Crystal record: AgAuTl2Te8 (P-1)

This crystal was derived from AuInTe4 (C2/m) by replacing 50% of the Au by Ag in an ordered pattern, then replacing In by Tl.

PBEsol: plane-wave DFT (our DFT code), gave the structure
HSE06: hybrid DFT (our DFT code), relaxed for itself
PET-MAD-S 1.6: machine-learned potential, relaxed for itself

Computing times, on virtual CPUs of a shared AMD EPYC server
Method | k-points | One run
PBEsol (our DFT code) | 5×5×4 | 2 min on 1 CPU
r2SCAN (VASP) | 5×5×4 | not given
HISS (our DFT code) | 5×5×4 | 2.5 min on 8 CPUs
HSE06 (our DFT code) | 5×5×4 | 3.8 min on 8 CPUs
PET-MAD-S 1.6 | n/a | under 1 s on 1 CPU
One run is the wall time to compute the 12-atom cell from scratch, at fixed geometry with those k-points, plus any analysis of its bands, orbitals and charges, which differs between methods.

A machine-learned potential finds that this structure, once disturbed, distorts and gains at least 16 meV per atom. HSE06 tends to make a metal's bands too wide and its moments too large, so a GGA is often nearer to measurement. The density of states is a broadened average over interpolated bands, and can be 20% or more from the value at the Fermi level itself. The k-mesh alone can make changes of about 3% in the density of states, so its trend here is hardly resolved.

The crystal is triclinic (P-1). Its primitive cell in extended XYZ format, in Å:
12
Lattice="6.4236 -2.0873 -0.2652 2.3706 2.3145 6.0087 -4.1974 -4.4097 6.1799" pbc="T T T"
Tl 4.397 0.114 2.872
Tl -2.099 -2.205 3.09
Te 0.051 -0.022 2.944
Te 2.318 -2.083 8.663
Te 4.545 -4.161 8.98
Te 2.279 -2.1 3.261
Te 0.146 -4.615 5.976
Te 0.583 -0.001 6.014
Te 4.451 0.433 5.948
Te 4.013 -4.182 5.909
Ag 0 0 0
Au 2.298 -2.091 5.962

Property | PBEsol | HSE06 | PET-MAD-S 1.6
Formation energy (eV/atom) | −0.018 | −0.019 | −0.049
Volume per atom (Å³) | 28.79 | 32.22 | 31.69
Bulk modulus (GPa) | n/a | n/a | 21
Density of states within 0.4 eV of E_F (states/eV per atom) | 0.52 | 0.36 | n/a

It has no band gap in PBEsol, and the states at the Fermi level are mainly Te p. It has none in HISS or HSE06 either.

At 0 K, PET-MAD-S 1.6 finds a vibration that is very soft or unstable.